Computed properties of Ga7P2As3Sb2 (Cm)

The starting structure is that of GaAs (F-43m), with 2/7 of the As replaced by P and 2/7 of the As replaced by Sb in one ordered arrangement.

Method
r2SCAN: meta-GGA DFT (VASP), gave the structure
HSE06: hybrid DFT (VASP), at the r2SCAN geometry
PBEsol: plane-wave DFT (VASP), relaxed for itself

Computing times, on virtual CPUs of a shared Intel Xeon server
Method | k-points | One run
r2SCAN (VASP) | 6×5×6 | 2.8 min on 16 CPUs
PBEsol (VASP) | 6×5×6 | 2.6 min on 8 CPUs
r2SCAN+rVV10 (VASP) | 6×5×6 | 6.2 min on 16 CPUs
r2SCAN-L (VASP) | 6×5×6 | 3.3 min on 16 CPUs
HSE06 (VASP) | 4×3×4 | 46 min on 16 CPUs
One run is the wall time to compute the 14-atom cell from scratch, at fixed geometry with those k-points, plus any analysis of its bands, orbitals and charges, which differs between methods.

Spin-orbit coupling is left out of the properties listed below, though the crystal holds Sb. The formation energy's elemental references include orthorhombic P. Optical values are for the mean permittivity over polarisations, from direct transitions, broadened by 0.1 eV or more, and lack excitons, local fields and phonons. They have a k-mesh of their own (8×8×8), which can leave them a few per cent off. For HSE06 they come from the transitions of r2SCAN, all moved by the difference between the direct gaps, which can jump by a few tenths of an eV where that gap changes its k-point or its bands. The onset of absorption is not the band gap. In tests on known crystals, it was typically 23% too low in PBEsol and 8% too low in r2SCAN, but 9% too high with the hybrid HSE06.

Structure
The crystal is monoclinic (Cm). Its primitive cell in fractional coordinates:
a, b, c = 4.06, 5.727, 14.644 Å; α, β, γ = 78.71°, 97.97°, 90°
P 0.2184 0.535 0.4368
P 0.3528 0.397 0.7056
Ga 0.0003 0.006 0.0006
Ga 0.5721 0.3996 0.1442
Ga 0.1526 0.8541 0.3052
Ga 0.7148 0.3054 0.4296
Ga 0.2859 0.7166 0.5718
Ga 0.8505 0.1695 0.701
Ga 0.4238 0.5461 0.8475
As 0.4983 0.2481 0.9966
As 0.6469 0.1048 0.2938
As 0.783 0.97 0.5661
Sb 0.0759 0.6736 0.1518
Sb 0.9247 0.8241 0.8493

Stability
At 0 K, the machine-learned potential PET-MAD-S 1.6+D3(BJ) finds no imaginary vibration in a supercell of 56 atoms.

Properties
Property | r2SCAN | HSE06 | PBEsol
Band gap (eV) | 0.52 | 0.93 | 0.10
Formation energy (eV/atom) | −0.371 | n/a | −0.250
Volume per atom (Å³) | 23.61 | n/a | 23.43
Onset of strong absorption (10 per μm), in eV | 2.07 | 2.40 | 1.71

In r2SCAN the gap is nearly direct; the valence edge is mainly Sb p, As p and Ga p.